Relaxed structures from a DFT study of interstitial N in HfZrO4 (Cmmm)

They can include metastable forms and reference structures, such as a clean host or a free molecule. Learned potentials proposed many of the starting structures, and made any amorphous part.

A periodic cell (Hf24NO96Zr24, charge -1), relaxed in r2SCAN:
145
Lattice="-13.71 0 0 -6.855 -6.8707 9.7154 -6.855 6.8707 9.7154" pbc="T T T"
Zr -10.31 0.005 1.615
Zr -3.433 0.002 1.591
O -15.802 0.005 3.227
Hf -13.721 0.007 3.24
O -11.639 0.008 3.248
O -8.947 0.008 3.236
Hf -6.862 0.005 3.236
O -4.778 0.003 3.232
Zr -13.707 -3.434 4.861
Zr -6.856 -3.429 4.856
O -17.133 -2.108 4.859
O -10.28 -2.097 4.872
O -13.722 -1.317 4.856
O -6.85 -1.316 4.857
Zr -10.284 0.012 4.868
Zr -3.433 0.003 4.851
O -13.72 1.329 4.857
O -6.851 1.326 4.858
O -10.286 2.118 4.877
O -3.427 2.112 4.859
Hf -10.268 -3.471 6.478
Hf -17.136 -3.436 6.477
O -15.055 -3.428 6.477
O -12.355 -3.419 6.477
O -8.186 -3.408 6.477
O -5.504 -3.428 6.477
O -15.8 0.003 6.477
Hf -13.716 0.008 6.477
O -11.64 0.006 6.477
O -8.932 0.006 6.477
Hf -6.857 0.004 6.477
O -4.775 0.003 6.477
Hf -17.14 3.439 6.477
O -15.06 3.42 6.477
O -8.189 3.423 6.477
O -5.507 3.433 6.477
O -12.358 3.47 6.477
Hf -10.273 3.511 6.477
O -13.758 -5.545 8.114
O -6.858 -5.539 8.099
O -17.133 -4.755 8.094
Zr -13.707 -3.434 8.093
Zr -6.856 -3.429 8.098
O -17.134 -2.108 8.094
O -10.281 -2.097 8.082
O -13.722 -1.317 8.098
O -6.85 -1.316 8.097
Zr -17.143 0.002 8.103
Zr -10.285 0.013 8.086
O -13.721 1.328 8.097
O -6.851 1.326 8.096
O -17.137 2.112 8.095
O -10.286 2.118 8.077
Zr -6.859 3.439 8.097
Zr -13.717 3.452 8.094
O -17.135 4.757 8.097
O -13.823 5.543 8.131
O -6.861 5.549 8.091
O -10.163 -4.709 8.153
O -10.156 4.728 8.156
O -15.816 -6.855 9.729
Hf -13.742 -6.87 9.714
O -19.208 -3.431 9.71
Hf -17.127 -3.43 9.716
O -15.046 -3.422 9.718
O -12.352 -3.433 9.702
Hf -10.261 -3.406 9.71
O -8.178 -3.393 9.734
O -18.489 0.003 9.721
O -15.802 0.004 9.727
Hf -13.721 0.007 9.714
O -11.639 0.008 9.706
O -8.947 0.008 9.719
Hf -6.862 0.005 9.717
O -19.21 3.438 9.711
Hf -17.13 3.431 9.718
O -15.05 3.418 9.726
O -12.354 3.448 9.701
Hf -10.264 3.42 9.709
O -8.18 3.402 9.735
O -8.949 6.858 9.71
O -20.566 -5.545 11.33
O -13.712 -5.544 11.336
O -17.14 -4.76 11.318
O -10.285 -4.751 11.328
Zr -20.542 -3.43 11.337
Zr -13.688 -3.435 11.331
O -17.14 -2.114 11.335
O -20.568 -1.319 11.333
O -13.709 -1.32 11.334
Zr -10.31 0.006 11.339
O -20.567 1.327 11.333
O -13.711 1.326 11.339
O -17.14 2.12 11.341
Zr -20.543 3.436 11.338
Zr -13.687 3.441 11.332
O -17.136 4.771 11.314
O -10.285 4.757 11.335
O -20.564 5.551 11.336
O -13.713 5.552 11.336
O -10.281 -2.1 11.355
Zr -17.143 0.002 11.363
O -10.285 2.111 11.351
O -21.905 -3.453 12.943
O -15.035 -3.47 12.934
O -22.672 0.016 12.94
O -15.033 3.478 12.935
Hf -17.118 -3.45 12.96
O -19.209 -3.423 12.969
O -12.355 -3.432 12.958
Hf -10.275 -3.439 12.951
Hf -20.598 0.002 12.954
O -18.51 0.004 12.97
O -15.805 -0.014 12.959
Hf -13.737 0 12.959
O -11.646 0 12.963
O -21.902 3.448 12.951
O -19.207 3.438 12.967
O -12.353 3.439 12.959
Hf -10.272 3.441 12.953
Hf -17.116 3.465 12.96
O -17.01 -2.143 14.514
O -20.678 -1.327 14.537
O -17.018 2.162 14.517
Zr -20.572 -3.418 14.575
Zr -13.714 -3.432 14.572
O -23.99 -2.114 14.572
O -13.716 -1.322 14.578
Zr -17.197 0.01 14.608
Zr -10.284 0.001 14.577
O -20.612 1.326 14.556
O -13.714 1.332 14.571
O -23.988 2.116 14.576
N -18.503 -0.68 16.191
O -22.653 -0.011 16.192
Hf -20.548 0.004 16.192
O -15.793 0.037 16.193
Hf -13.73 0.01 16.193
O -11.635 0.007 16.192
O -18.478 0.826 16.193
Zr -23.993 0 17.808
Zr -17.196 0.009 17.776
O -25.355 0 19.422
O -18.51 0.004 19.415
Hf -13.736 0 19.426

A periodic cell (Hf24NO96Zr24, charge +1, atomic moments summing to 1.6 μB), relaxed in r2SCAN:
145
Lattice="-13.71 0 0 -6.855 -6.8707 9.7154 -6.855 6.8707 9.7154" pbc="T T T"
Hf -13.713 -0.006 0.026
O -2.088 0.004 0.01
Zr -10.282 0.017 1.616
Zr -3.432 0.018 1.624
O -15.794 0.01 3.238
Hf -13.71 -0.003 3.215
O -11.626 0.003 3.232
O -8.928 0.016 3.238
O -4.782 0.024 3.242
Hf -6.856 0.062 3.279
O -3.437 -2.112 4.849
O -13.709 -1.317 4.839
O -6.833 -1.322 4.85
O -13.706 1.34 4.819
O -10.272 2.115 4.849
O -10.296 -2.109 4.868
Zr -17.135 0.001 4.859
Zr -10.283 0.001 4.853
O -6.85 1.316 4.891
O -3.436 2.119 4.858
Zr -6.854 3.374 4.895
Hf -13.701 0.049 6.402
O -12.361 -3.463 6.461
O -8.193 -3.452 6.467
Hf -17.143 -3.433 6.472
O -15.062 -3.448 6.459
Hf -10.279 -3.448 6.472
O -5.517 -3.443 6.473
O -15.785 0.016 6.47
O -11.622 0.022 6.469
O -8.922 -0.002 6.464
Hf -6.845 -0.038 6.501
O -4.767 0.001 6.487
Hf -17.134 3.438 6.482
O -15.051 3.437 6.477
O -12.372 3.426 6.485
Hf -10.286 3.422 6.482
O -8.205 3.397 6.496
O -5.503 3.414 6.497
O -13.705 -1.372 7.961
O -13.72 -5.544 8.062
O -6.863 -5.531 8.142
O -17.131 -4.752 8.095
O -10.294 -4.754 8.105
Zr -13.712 -3.484 8.063
Zr -6.859 -3.422 8.101
O -17.135 -2.107 8.088
O -10.258 -2.117 8.073
O -6.854 -1.325 8.112
Zr -17.133 0.006 8.098
Zr -10.254 -0.002 8.084
O -13.699 1.286 8.097
O -6.85 1.314 8.101
O -17.113 2.114 8.106
O -10.313 2.112 8.121
Zr -13.71 3.422 8.101
Zr -6.854 3.433 8.108
O -17.13 4.76 8.106
O -10.258 4.765 8.082
O -13.743 5.561 8.102
O -6.86 5.552 8.119
Hf -13.696 -0.216 9.545
O -18.484 -6.861 9.718
O -11.642 -6.851 9.718
O -15.787 -6.842 9.714
Hf -13.713 -6.799 9.674
O -19.219 -3.427 9.714
Hf -17.141 -3.429 9.712
O -15.046 -3.391 9.701
O -12.377 -3.39 9.699
Hf -10.282 -3.417 9.711
O -8.205 -3.424 9.718
O -11.62 -0.125 9.667
Hf -20.556 0.011 9.727
O -18.464 0.004 9.729
O -15.749 -0.017 9.713
O -8.935 0.009 9.726
O -19.211 3.422 9.723
Hf -17.132 3.434 9.723
O -15.037 3.448 9.745
O -8.2 3.442 9.722
Hf -10.279 3.463 9.713
O -12.357 3.612 9.692
O -13.211 1.488 10.883
O -20.566 -5.54 11.336
O -13.712 -5.496 11.338
O -17.12 -4.743 11.339
O -10.303 -4.742 11.334
Zr -20.566 -3.425 11.335
Zr -13.711 -3.426 11.334
O -17.138 -2.109 11.327
O -10.284 -2.108 11.341
O -20.568 -1.317 11.336
O -13.707 -1.272 11.332
Zr -10.306 -0.002 11.323
O -20.567 1.327 11.335
O -10.317 2.114 11.315
Zr -20.563 3.431 11.335
Zr -13.695 3.718 11.326
O -17.134 4.77 11.325
O -10.287 4.772 11.346
O -20.566 5.543 11.337
O -13.714 5.676 11.333
Zr -17.116 -0.004 11.351
O -17.106 2.111 11.353
N -14.189 1.422 11.705
O -22.671 0.007 12.944
Hf -20.579 0.011 12.943
O -18.49 0.011 12.944
O -21.917 3.424 12.947
O -19.217 3.442 12.95
O -12.379 3.441 12.923
Hf -10.283 3.433 12.946
O -21.914 -3.425 12.956
O -19.217 -3.423 12.952
Hf -17.139 -3.416 12.959
O -15.044 -3.379 12.972
O -12.378 -3.382 12.97
Hf -10.281 -3.426 12.958
O -15.808 -0.143 13.014
O -11.682 -0.017 12.952
Hf -17.138 3.458 12.955
O -15.054 3.579 12.955
Hf -13.733 -0.25 13.136
Zr -20.562 -3.42 14.568
O -17.167 -2.119 14.599
O -10.291 -2.105 14.583
O -20.569 -1.321 14.559
Zr -17.176 -0.005 14.59
Zr -10.301 0.007 14.572
O -20.572 1.319 14.568
O -13.728 1.271 14.57
O -17.112 2.111 14.55
O -10.307 2.115 14.564
Zr -20.566 3.434 14.563
Zr -13.711 3.408 14.563
O -13.719 -1.386 14.736
O -22.661 0.004 16.18
Hf -20.583 -0.03 16.17
O -18.505 -0.001 16.21
O -15.804 0.027 16.203
O -11.641 0.021 16.203
Hf -13.726 0.051 16.273
Zr -23.997 0.002 17.811
Zr -17.141 0.002 17.819

A periodic cell (Hf24NO96Zr24, charge +3), relaxed in r2SCAN:
145
Lattice="-13.71 0 0 -6.855 -6.8707 9.7154 -6.855 6.8707 9.7154" pbc="T T T"
O -4.857 0.004 0.008
Zr -3.545 0.02 1.651
Zr -10.077 0.034 1.782
O -15.756 0.019 3.194
O -11.629 0.01 3.225
O -8.912 -0.033 3.347
Hf -6.818 -0.014 3.269
O -4.774 -0.002 3.291
Hf -13.715 -0.189 3.394
Zr -6.844 3.405 4.846
O -17.13 -2.122 4.872
O -10.309 -2.102 4.869
O -13.707 -1.374 4.932
O -6.837 -1.374 4.855
Zr -17.1 -0.005 4.89
Zr -10.342 0.013 4.946
O -13.698 1.257 4.859
O -6.855 1.275 4.882
O -17.106 2.101 4.864
O -10.288 2.108 4.86
Zr -13.681 3.375 4.855
Hf -17.151 -3.451 6.484
O -15.064 -3.476 6.494
O -12.366 -3.469 6.474
O -8.198 -3.504 6.487
O -5.522 -3.546 6.502
Hf -10.28 -3.429 6.476
Hf -6.854 -0.107 6.465
O -15.781 -0.003 6.497
O -11.638 0.025 6.535
O -8.943 -0.028 6.485
O -4.765 -0.017 6.476
O -5.484 3.345 6.464
Hf -17.117 3.421 6.474
O -15.038 3.418 6.467
O -12.358 3.384 6.478
Hf -10.26 3.436 6.484
O -8.189 3.373 6.466
Hf -13.717 0.011 6.569
O -6.787 5.388 7.848
Zr -6.803 3.283 8.032
O -13.755 -5.589 8.084
O -17.156 -4.792 8.137
O -10.311 -4.756 8.1
Zr -6.877 -3.635 8.11
Zr -13.693 -3.461 8.103
O -17.14 -2.128 8.098
O -10.272 -2.114 8.103
O -6.849 -1.424 8.104
O -13.701 -1.342 8.11
Zr -17.14 -0.004 8.11
Zr -10.258 0.007 8.133
O -6.89 1.237 8.1
O -13.722 1.316 8.134
O -17.127 2.118 8.107
O -10.19 2.138 8.149
Zr -13.701 3.419 8.103
O -17.19 4.787 8.102
O -10.333 4.789 8.065
O -13.743 5.529 8.096
O -6.981 -5.741 8.173
Hf -7.305 6.18 9.561
O -19.205 -3.535 9.736
O -12.361 -3.472 9.729
Hf -17.095 -3.412 9.729
O -15.038 -3.421 9.701
Hf -10.292 -3.424 9.721
O -8.918 -0.051 9.724
Hf -6.847 -0.078 9.667
O -18.494 -0.006 9.712
O -15.798 -0.019 9.724
Hf -13.712 -0.03 9.747
O -11.622 0.006 9.723
O -19.227 3.424 9.707
O -15.054 3.444 9.714
Hf -17.128 3.451 9.72
O -12.345 3.457 9.721
Hf -10.29 3.51 9.714
O -8.124 3.913 9.674
O -15.888 6.844 9.712
O -9.101 6.831 9.706
Hf -13.766 6.851 9.725
O -18.905 -6.772 9.752
O -8.189 -3.513 9.757
N -19.102 -5.855 10.627
O -20.344 -5.756 10.945
O -10.305 -4.769 11.332
Zr -13.718 -3.464 11.338
Zr -20.572 -3.284 11.339
O -17.185 -2.107 11.341
O -10.253 -2.115 11.344
O -13.705 -1.354 11.334
Zr -17.152 0.018 11.329
Zr -10.265 0.014 11.318
O -20.611 1.298 11.295
O -13.725 1.308 11.332
O -17.15 2.135 11.336
O -10.181 2.143 11.29
Zr -13.713 3.414 11.343
O -17.165 4.81 11.326
O -13.776 -5.582 11.351
O -16.903 -4.738 11.365
O -20.551 -1.322 11.352
Zr -20.534 3.351 11.366
O -10.319 4.784 11.368
O -20.533 5.504 11.405
O -13.749 5.541 11.35
O -19.215 -3.551 12.902
O -21.883 -3.538 12.917
O -12.352 -3.488 12.942
O -18.5 0.019 12.949
O -15.8 -0.02 12.936
Hf -13.726 -0.04 12.938
O -11.638 0.014 12.912
Hf -17.113 -3.421 12.963
O -15.039 -3.41 12.976
Hf -10.281 -3.448 12.954
O -22.651 -0.006 12.956
Hf -20.572 0.017 12.981
O -21.899 3.436 12.96
O -19.232 3.42 12.964
O -15.062 3.439 12.956
O -12.358 3.402 12.951
Hf -10.277 3.429 12.956
Hf -17.133 3.451 12.962
O -20.565 -1.368 14.539
Zr -17.109 0.005 14.548
Zr -10.351 -0.006 14.509
O -13.729 1.298 14.533
O -17.146 -2.113 14.582
O -10.287 -2.121 14.567
O -13.691 -1.347 14.557
O -20.593 1.287 14.587
O -23.985 2.1 14.57
O -17.136 2.119 14.562
Zr -20.587 3.353 14.608
Zr -13.705 3.397 14.573
O -22.652 -0.025 16.144
O -18.527 0.007 16.133
Hf -13.727 0.024 16.149
Hf -20.565 -0.067 16.189
O -15.831 -0.008 16.21
O -11.627 0.041 16.195
Zr -23.884 0.004 17.677
Zr -17.288 0.039 17.758

A periodic cell (Hf24NO96Zr24, charge -2, atomic moments summing to 0.8 μB), relaxed in r2SCAN:
145
Lattice="-13.71 0 0 -6.855 -6.8707 9.7154 -6.855 6.8707 9.7154" pbc="T T T"
Zr -10.233 0 1.6
Zr -3.423 -0.002 1.575
O -15.772 -0.005 3.238
Hf -13.694 -0.001 3.234
O -11.604 -0.004 3.233
O -8.914 -0.003 3.245
Hf -6.83 0.007 3.238
O -4.754 0.002 3.226
O -6.812 -1.312 4.85
Zr -17.116 -0.002 4.848
Zr -13.641 -3.438 4.862
Zr -6.814 -3.427 4.856
O -17.123 -2.111 4.862
O -10.248 -2.136 4.9
O -13.69 -1.323 4.86
Zr -10.265 -0.012 4.873
O -13.695 1.319 4.858
O -6.823 1.326 4.853
O -17.12 2.107 4.862
O -10.252 2.121 4.895
Zr -13.655 3.434 4.859
Hf -10.182 -3.688 6.478
O -12.319 -3.466 6.477
Hf -17.093 -3.444 6.477
O -15.016 -3.424 6.477
O -5.475 -3.433 6.477
O -8.147 -3.334 6.477
O -15.773 -0.003 6.477
Hf -13.694 -0.001 6.477
O -11.617 -0.003 6.477
O -8.906 -0.002 6.477
Hf -6.832 0.01 6.477
O -4.752 0.002 6.477
Hf -17.1 3.439 6.477
O -15.024 3.423 6.477
O -12.336 3.444 6.477
O -8.163 3.397 6.477
O -5.479 3.417 6.477
Hf -10.219 3.635 6.477
O -13.706 -5.546 8.1
O -6.855 -5.54 8.112
O -17.132 -4.755 8.094
Zr -13.641 -3.438 8.091
Zr -6.815 -3.427 8.097
O -17.123 -2.111 8.092
O -10.248 -2.136 8.054
O -13.689 -1.323 8.095
O -6.812 -1.312 8.104
Zr -17.117 -0.002 8.106
Zr -10.266 -0.012 8.082
O -13.695 1.319 8.096
O -6.822 1.325 8.102
O -17.12 2.107 8.092
O -10.253 2.12 8.059
Zr -13.655 3.434 8.094
Zr -6.811 3.453 8.099
O -17.138 4.751 8.095
O -13.704 5.542 8.093
O -6.771 5.549 8.121
O -10.464 -4.741 8.247
O -10.467 4.729 8.222
O -18.471 -6.854 9.736
O -19.206 -3.429 9.728
Hf -17.118 -3.423 9.719
O -15.042 -3.438 9.696
Hf -10.287 -3.373 9.706
O -8.194 -3.427 9.694
Hf -20.54 0.006 9.716
O -18.464 0.002 9.728
O -15.772 -0.005 9.716
Hf -13.694 -0.001 9.721
O -11.605 -0.004 9.721
O -8.914 -0.003 9.71
O -19.208 3.418 9.733
Hf -17.122 3.417 9.72
O -15.044 3.439 9.7
Hf -10.288 3.375 9.705
O -8.196 3.441 9.691
Hf -13.686 6.866 9.708
O -11.624 6.854 9.724
O -12.374 -3.362 9.759
O -12.374 3.365 9.754
O -20.568 -5.549 11.335
O -13.711 -5.545 11.329
O -17.111 -4.773 11.301
O -10.254 -4.753 11.333
Zr -20.588 -3.44 11.331
Zr -13.738 -3.43 11.336
O -17.112 -2.123 11.335
O -20.565 -1.325 11.334
O -13.711 -1.321 11.338
O -20.566 1.326 11.34
O -13.712 1.322 11.334
O -17.109 2.118 11.336
Zr -20.592 3.44 11.334
Zr -13.733 3.431 11.338
O -10.257 4.748 11.335
O -17.119 4.774 11.294
O -20.565 5.55 11.332
O -13.71 5.546 11.336
O -10.264 -2.097 11.376
Zr -17.133 -0.002 11.38
Zr -10.232 0 11.355
O -10.256 2.097 11.368
O -19.229 -3.507 12.915
O -12.353 -3.453 12.937
Hf -10.267 -3.453 12.95
O -18.478 -0.017 12.945
O -11.616 0.017 12.934
O -12.351 3.441 12.942
O -19.228 3.508 12.911
Hf -17.143 -3.496 12.965
O -21.899 -3.432 12.969
O -15.052 -3.429 12.979
O -22.637 -0.005 12.98
Hf -20.541 -0.004 12.962
O -15.764 -0.009 12.973
Hf -13.686 0.001 12.96
O -21.897 3.433 12.974
O -15.049 3.443 12.975
Hf -10.263 3.447 12.95
Hf -17.142 3.497 12.963
O -17.323 -2.142 14.447
O -17.318 2.13 14.423
O -13.626 -1.322 14.549
Zr -13.666 -3.418 14.57
O -10.284 -2.12 14.575
O -20.558 -1.329 14.576
Zr -17.054 -0.004 14.646
Zr -10.341 -0.002 14.598
O -20.56 1.325 14.57
O -13.708 1.332 14.559
O -23.986 2.116 14.575
N -15.849 -0.976 16.192
O -22.667 0 16.193
Hf -20.568 0.003 16.192
O -18.511 0.017 16.192
Hf -13.952 0.018 16.193
O -11.675 0.006 16.193
O -15.944 1.092 16.193
Zr -17.054 -0.004 17.739
Zr -24.051 -0.002 17.787
Hf -27.396 0 19.426
O -22.637 -0.005 19.406
O -15.765 -0.009 19.412

A periodic cell (Hf24NO96Zr24, atomic moments summing to 0.7 μB), relaxed in r2SCAN:
145
Lattice="-13.71 0 0 -6.855 -6.8707 9.7154 -6.855 6.8707 9.7154" pbc="T T T"
Hf -13.705 0 0.006
Zr -10.292 -0.102 1.638
Zr -3.431 0.003 1.617
O -15.793 -0.005 3.232
Hf -13.702 -0.035 3.246
O -8.939 -0.014 3.244
Hf -6.862 0.002 3.233
O -4.78 0.02 3.232
O -11.657 -0.223 3.31
O -3.423 -2.109 4.832
Zr -3.425 0.006 4.844
O -13.684 1.326 4.835
O -3.434 2.12 4.848
Zr -6.85 -3.436 4.86
O -10.236 -2.119 4.875
O -13.759 -1.33 4.885
O -6.851 -1.323 4.854
Zr -10.295 0.015 4.855
O -6.873 1.324 4.852
O -10.298 2.144 4.875
Zr -13.745 3.441 4.87
Zr -6.87 3.43 4.851
Hf -17.121 -3.464 6.421
O -15.039 -3.459 6.468
O -12.342 -3.434 6.458
Hf -10.262 -3.419 6.488
O -8.183 -3.443 6.493
O -5.498 -3.445 6.469
Hf -13.71 0.017 6.475
O -11.627 0.008 6.481
O -8.939 -0.001 6.486
Hf -6.861 0 6.473
O -4.779 0.029 6.46
O -15.79 0.054 6.462
O -15.074 3.439 6.495
O -12.374 3.413 6.48
Hf -10.295 3.404 6.531
O -8.209 3.425 6.482
O -5.523 3.429 6.46
Hf -17.153 3.462 6.465
O -17.117 -2.043 7.945
O -13.734 -5.546 8.12
O -6.835 -5.548 8.104
O -10.274 -4.755 8.104
O -17.119 -4.708 8.081
Zr -13.673 -3.433 8.08
Zr -6.833 -3.44 8.103
O -10.277 -2.115 8.106
O -13.682 -1.315 8.072
O -6.845 -1.327 8.09
Zr -10.284 -0.012 8.099
Zr -17.14 0.066 8.067
O -13.719 1.321 8.109
O -6.849 1.32 8.097
O -17.142 2.132 8.086
O -10.288 2.102 8.125
Zr -13.707 3.436 8.1
Zr -6.855 3.436 8.093
O -17.182 4.763 8.074
O -10.285 4.757 8.114
O -13.658 5.54 8.067
O -6.86 5.547 8.099
Hf -17.109 -3.199 9.591
O -15.763 6.632 9.649
O -8.933 -6.855 9.72
O -19.172 -3.412 9.722
O -12.353 -3.447 9.724
Hf -10.265 -3.442 9.722
O -8.176 -3.441 9.728
O -15.025 -3.277 9.658
O -18.475 -0.036 9.705
O -15.8 -0.041 9.705
Hf -13.708 -0.021 9.712
O -11.63 -0.01 9.72
O -8.935 -0.006 9.716
Hf -6.857 -0.005 9.713
O -19.216 3.427 9.712
O -15.057 3.432 9.712
O -12.365 3.431 9.723
Hf -10.282 3.438 9.731
O -8.2 3.424 9.714
Hf -17.134 3.457 9.693
O -18.486 6.844 9.721
Hf -13.729 6.83 9.709
O -11.628 6.861 9.718
N -16.752 -4.938 10.823
O -13.752 -5.554 11.309
O -10.282 -4.76 11.333
Zr -13.732 -3.44 11.315
O -17.143 -2.128 11.347
O -10.281 -2.115 11.333
O -20.568 -1.325 11.327
O -13.706 -1.326 11.345
Zr -17.139 0.031 11.336
Zr -10.282 -0.007 11.339
O -20.549 1.312 11.336
O -13.724 1.311 11.329
O -17.138 2.1 11.329
O -10.281 2.107 11.332
Zr -20.559 3.424 11.329
Zr -13.713 3.423 11.338
O -17.12 4.699 11.334
O -10.281 4.76 11.333
O -20.581 5.536 11.322
O -20.524 -5.553 11.358
Zr -20.534 -3.437 11.351
O -13.693 5.535 11.352
O -17.624 -4.948 11.87
O -21.918 -3.447 12.941
O -15.098 -3.432 12.944
O -12.385 -3.441 12.939
Hf -10.294 -3.442 12.946
O -21.906 3.43 12.944
Hf -10.279 3.438 12.937
O -19.249 -3.28 13.013
O -22.643 -0.006 12.952
Hf -20.566 -0.017 12.958
O -18.476 -0.025 12.965
O -15.797 -0.024 12.96
Hf -13.706 -0.003 12.955
O -11.629 -0.004 12.956
O -19.21 3.434 12.952
Hf -17.134 3.439 12.967
O -15.054 3.419 12.957
O -12.362 3.422 12.953
Hf -17.158 -3.261 13.079
O -10.274 2.104 14.539
O -10.284 -2.111 14.559
O -20.595 -1.312 14.596
O -13.719 -1.328 14.576
Zr -23.991 -0.008 14.58
Zr -17.132 0.054 14.597
O -20.554 1.323 14.561
O -13.714 1.32 14.574
O -17.127 2.122 14.581
Zr -20.562 3.436 14.566
O -17.146 -2.069 14.678
O -22.648 0.015 16.197
Hf -20.567 0.016 16.194
O -18.482 0.04 16.199
O -15.786 0.018 16.205
Hf -13.7 -0.001 16.197
O -11.623 0.004 16.191
Zr -23.976 0.043 17.838
Zr -17.142 0.002 17.822

A periodic cell (Hf24NO96Zr24, charge +2, atomic moments summing to 0.8 μB), relaxed in r2SCAN:
145
Lattice="-13.71 0 0 -6.855 -6.8707 9.7154 -6.855 6.8707 9.7154" pbc="T T T"
Zr -3.53 0.005 1.641
Zr -10.15 0.065 1.744
O -15.762 0.045 3.185
Hf -13.701 -0.15 3.328
O -11.625 -0.03 3.275
O -8.921 0.002 3.31
Hf -6.833 0.003 3.253
O -4.777 0 3.277
O -13.699 1.281 4.83
Zr -13.682 3.395 4.839
O -17.125 -2.108 4.864
O -10.278 -2.095 4.874
O -13.725 -1.35 4.887
O -6.851 -1.341 4.851
Zr -17.095 0.009 4.874
Zr -10.309 0.02 4.925
O -6.849 1.305 4.867
O -17.121 2.115 4.861
O -10.278 2.125 4.852
Zr -6.821 3.431 4.856
O -15.057 -3.456 6.483
O -8.192 -3.471 6.486
O -5.514 -3.491 6.486
Hf -17.138 -3.43 6.482
O -12.359 -3.443 6.461
Hf -10.275 -3.43 6.473
Hf -6.848 -0.056 6.461
O -15.779 0.016 6.485
Hf -13.71 0.027 6.522
O -11.634 0.018 6.511
O -8.929 -0.006 6.495
O -4.761 -0.002 6.464
Hf -17.122 3.439 6.474
O -15.041 3.428 6.454
O -12.361 3.41 6.465
Hf -10.264 3.439 6.479
O -8.19 3.393 6.462
O -5.488 3.403 6.481
O -6.882 5.453 7.937
O -6.932 -5.651 8.144
O -13.741 -5.566 8.083
O -17.157 -4.763 8.135
O -10.309 -4.759 8.096
Zr -6.853 -3.525 8.103
Zr -13.683 -3.439 8.092
O -17.119 -2.103 8.091
O -10.271 -2.113 8.104
O -6.858 -1.372 8.095
O -13.695 -1.32 8.088
Zr -17.139 0.014 8.098
Zr -10.267 0.003 8.119
O -13.718 1.326 8.109
O -6.858 1.274 8.091
O -17.128 2.134 8.104
O -10.256 2.123 8.113
Zr -6.842 3.33 8.065
Zr -13.707 3.432 8.09
O -17.174 4.802 8.098
O -10.312 4.778 8.083
O -13.739 5.545 8.091
Hf -7.173 6.514 9.55
O -11.698 -6.866 9.716
O -18.743 -6.828 9.712
O -12.36 -3.45 9.727
O -8.185 -3.495 9.746
O -19.198 -3.393 9.715
Hf -17.093 -3.396 9.733
O -15.029 -3.376 9.684
Hf -10.287 -3.437 9.717
O -18.49 0.01 9.706
O -15.796 0.003 9.716
Hf -13.713 -0.013 9.724
O -11.625 0.004 9.72
O -8.923 -0.014 9.72
Hf -6.848 -0.032 9.68
O -12.368 3.448 9.711
O -19.228 3.454 9.705
Hf -17.136 3.472 9.719
O -15.059 3.454 9.705
Hf -10.293 3.459 9.714
O -8.19 3.56 9.691
Hf -13.76 6.866 9.717
O -9.071 6.861 9.706
N -18.893 -5.818 10.641
O -20.2 -5.676 11.025
O -13.75 -5.556 11.341
O -10.305 -4.769 11.329
Zr -13.729 -3.445 11.336
Zr -20.545 -3.297 11.321
O -17.166 -2.076 11.341
O -10.253 -2.112 11.335
O -20.561 -1.311 11.343
O -13.705 -1.328 11.324
Zr -17.151 0.039 11.325
Zr -10.272 0.008 11.323
O -20.584 1.312 11.309
O -13.721 1.321 11.325
O -10.254 2.124 11.318
O -17.15 2.152 11.333
Zr -20.566 3.387 11.336
Zr -13.719 3.432 11.331
O -17.142 4.821 11.327
O -10.305 4.773 11.346
O -20.618 5.532 11.333
O -13.739 5.556 11.341
O -16.808 -4.681 11.381
O -21.879 -3.521 12.903
O -19.195 -3.504 12.904
O -12.348 -3.458 12.934
Hf -10.275 -3.444 12.946
O -18.497 0.024 12.948
O -15.797 0 12.935
Hf -13.725 -0.019 12.926
O -11.641 0.009 12.924
O -12.367 3.43 12.949
Hf -17.091 -3.395 12.965
O -15.018 -3.356 12.991
O -22.652 0.006 12.954
Hf -20.571 0.026 12.972
O -21.91 3.432 12.954
O -15.062 3.449 12.951
Hf -10.286 3.435 12.953
O -19.232 3.458 12.952
Hf -17.142 3.478 12.955
O -20.574 -1.347 14.544
Zr -17.118 0.021 14.546
Zr -10.335 0.004 14.521
O -13.729 1.321 14.534
O -17.135 -2.091 14.59
O -10.279 -2.109 14.56
O -13.692 -1.318 14.563
O -20.585 1.304 14.58
O -17.139 2.131 14.556
O -10.285 2.112 14.572
Zr -20.578 3.381 14.584
Zr -13.713 3.429 14.565
O -18.523 0.009 16.143
Hf -13.732 0.039 16.133
O -22.664 0.001 16.166
Hf -20.574 -0.038 16.188
O -15.827 0.02 16.203
O -11.639 0.033 16.191
Zr -23.924 0.023 17.715
Zr -17.267 0.019 17.766
O -22.718 0.002 19.426
